Relaxed structures: HfSnGe2O8

One point defect at a time was put into HfSnGe2O8: O vacancy (2-fold site); Sn-on-Ge antisite (site 1 of 2); H interstitial. The perfect cell has 24 atoms. Its lattice was held, and the atoms relaxed.

HfSnGe2O8 (I-4), relaxed in revPBE (SIESTA):
{"group": "I-4", "cell": {"a": 4.932, "c": 10.871}, "sites": [["Ge", "2b", 0, 0, 0.5], ["Ge", "2d", 0, 0.5, 0.75], ["Hf", "2c", 0, 0.5, 0.25], ["O", "8g", 0.1781, 0.7308, 0.416], ["O", "8g", 0.1857, 0.2354, 0.8314], ["Sn", "2a", 0, 0, 0]]}

A neutral O vacancy (2-fold site) in HfSnGe2O8 (I-4), 24-atom cell, relaxed in PBE (VASP):
23
Lattice="-2.4393 -2.4393 -5.3851 2.4393 2.4393 -5.3851 4.8787 -4.8787 0" pbc="T T T"
Sn 2.412 -2.37 -10.626
O 3.484 -4.048 -9.968
O 1.278 -0.826 -9.863
Hf 2.537 -4.81 -8.118
O 4.035 -3.76 -7.273
O 0.893 -1.185 -7.171
O 3.184 -6.052 -6.354
O 1.576 -3.843 -6.283
O 3.358 -1.112 -6.25
O 1.578 1.09 -6.269
Sn 4.822 -4.911 -5.397
Ge 2.438 -2.453 -5.428
Ge 7.279 -2.462 -5.379
O 3.733 -3.305 -4.502
O 1.13 -1.597 -4.528
O 3.749 -5.773 -3.615
O 1.165 0.901 -3.576
O 1.099 -4.008 -3.527
O 3.734 -0.878 -3.537
Hf -0.007 -2.425 -2.704
Ge 2.421 -0.007 -2.678
Ge 2.62 -4.662 -2.528
O 1.58 -1.341 -1.835

A neutral O vacancy (2-fold site) in HfSnGe2O8 (I-4), 24-atom cell, relaxed in revPBE (SIESTA):
23
Lattice="-2.4661 -2.4661 -5.4354 2.4661 2.4661 -5.4354 4.9322 -4.9322 0" pbc="T T T"
Sn 2.44 -2.387 -10.731
O 3.519 -4.092 -10.05
O 1.28 -0.848 -9.924
Hf 2.577 -4.851 -8.196
O 4.071 -3.809 -7.326
O 0.925 -1.209 -7.219
O 3.219 -6.131 -6.438
O 1.591 -3.886 -6.363
O 3.415 -1.131 -6.332
O 1.588 1.113 -6.349
Sn 4.868 -4.964 -5.451
Ge 2.465 -2.476 -5.477
Ge 7.362 -2.491 -5.423
O 3.761 -3.352 -4.515
O 1.151 -1.603 -4.548
O 3.786 -5.859 -3.666
O 1.098 -4.038 -3.566
O 3.768 -0.907 -3.582
O 1.183 0.929 -3.623
Hf -0.004 -2.449 -2.731
Ge 2.449 -0.004 -2.705
Ge 2.662 -4.7 -2.547
O 1.584 -1.349 -1.84

A neutral Sn-on-Ge antisite (site 1 of 2) in HfSnGe2O8 (I-4), 24-atom cell, relaxed in PBE (VASP):
24
Lattice="-2.4393 -2.4393 -5.3851 2.4393 2.4393 -5.3851 4.8787 -4.8787 0" pbc="T T T"
O 3.425 -3.912 -9.83
O 1.454 -0.967 -9.83
Hf 2.445 -4.81 -8.074
Hf 2.434 -0.068 -8.074
O 3.954 -3.66 -7.23
O 0.924 -1.218 -7.23
O 3.385 -5.874 -6.345
O 1.576 -3.753 -6.255
O 3.303 -1.125 -6.255
O 1.494 0.995 -6.345
Sn 0 0 -5.374
Ge 2.439 -2.439 -5.331
O 3.778 -3.32 -4.492
O 1.1 -1.558 -4.492
O 3.677 -5.846 -3.619
O 1.202 0.967 -3.619
O 1.276 -3.897 -3.54
O 3.603 -0.981 -3.54
Ge 2.473 -4.88 -2.694
Ge 2.406 0.002 -2.694
O 3.425 -3.663 -1.77
O 1.454 -1.216 -1.77
Sn 2.439 -2.439 -0.063
Sn 0 0 -0.002

A neutral Sn-on-Ge antisite (site 1 of 2) in HfSnGe2O8 (I-4), 24-atom cell, relaxed in revPBE (SIESTA):
24
Lattice="-2.4661 -2.4661 -5.4354 2.4661 2.4661 -5.4354 4.9322 -4.9322 0" pbc="T T T"
Sn 0 0 -10.867
O 3.473 -3.937 -9.893
O 1.459 -0.995 -9.893
Hf 2.468 -4.861 -8.151
Hf 2.464 -0.071 -8.151
O 3.972 -3.69 -7.281
O 0.96 -1.242 -7.281
O 3.437 -5.957 -6.44
O 1.495 1.025 -6.44
O 1.589 -3.794 -6.33
O 3.343 -1.138 -6.33
Ge 2.466 -2.466 -5.37
Sn 0 0 -5.433
O 3.825 -3.365 -4.513
O 1.107 -1.567 -4.513
O 3.705 -5.932 -3.672
O 1.227 1 -3.672
O 1.305 -3.916 -3.586
O 3.627 -1.016 -3.586
Ge 2.499 -4.938 -2.718
Ge 2.433 0.005 -2.718
O 3.477 -3.708 -1.775
O 1.455 -1.224 -1.775
Sn 2.466 -2.466 -0.065

A neutral H interstitial in HfSnGe2O8 (I-4), 24-atom cell, relaxed in PBE (VASP):
25
Lattice="-2.4393 -2.4393 -5.3851 2.4393 2.4393 -5.3851 4.8787 -4.8787 0" pbc="T T T"
Ge 4.889 -4.837 -10.707
O 3.627 -4.012 -9.766
O 1.277 -0.736 -9.73
Hf 2.438 -4.784 -8.066
Ge -0.015 -2.424 -8.04
Hf 2.463 -0.06 -8.032
Ge 4.794 -2.329 -7.907
O 4.086 -3.784 -7.216
O 0.849 -1.105 -7.193
O 3.329 -1.266 -6.406
O 1.631 -3.653 -6.349
O 3.29 -5.939 -6.178
O 1.666 1.099 -6.173
Sn 0.037 0.033 -5.475
Sn 0.022 -4.826 -5.386
Ge 2.444 -2.428 -5.337
O 3.816 -3.266 -4.517
O 1.103 -1.542 -4.509
O 1.248 -3.899 -3.583
O 3.658 -0.887 -3.571
O 1.022 0.833 -3.439
O 3.851 -5.589 -3.349
H 4.6 -4.937 -3.108
O 3.412 -3.569 -1.776
O 1.509 -1.259 -1.808

A neutral H interstitial in HfSnGe2O8 (I-4), 24-atom cell, relaxed in revPBE (SIESTA):
25
Lattice="-2.4661 -2.4661 -5.4354 2.4661 2.4661 -5.4354 4.9322 -4.9322 0" pbc="T T T"
O 3.673 -4.038 -9.846
O 1.279 -0.748 -9.808
Hf 2.466 -4.842 -8.148
Ge -0.01 -2.447 -8.116
Hf 2.486 -0.051 -8.112
Ge 4.823 -2.345 -7.96
O 4.119 -3.84 -7.282
O 0.89 -1.126 -7.246
O 3.394 -1.296 -6.491
O 1.637 -3.688 -6.43
O 3.338 -6.013 -6.265
O 1.683 1.103 -6.252
Sn 0.036 0.031 -5.507
Ge 2.47 -7.354 -5.383
Sn 0.017 -4.875 -5.435
Ge 2.469 -2.458 -5.391
O 3.86 -3.299 -4.545
O 1.123 -1.553 -4.528
O 1.266 -3.917 -3.631
O 3.697 -0.91 -3.623
O 1.04 0.857 -3.486
O 3.892 -5.65 -3.385
H 4.62 -5 -3.104
O 3.474 -3.625 -1.775
O 1.512 -1.267 -1.817
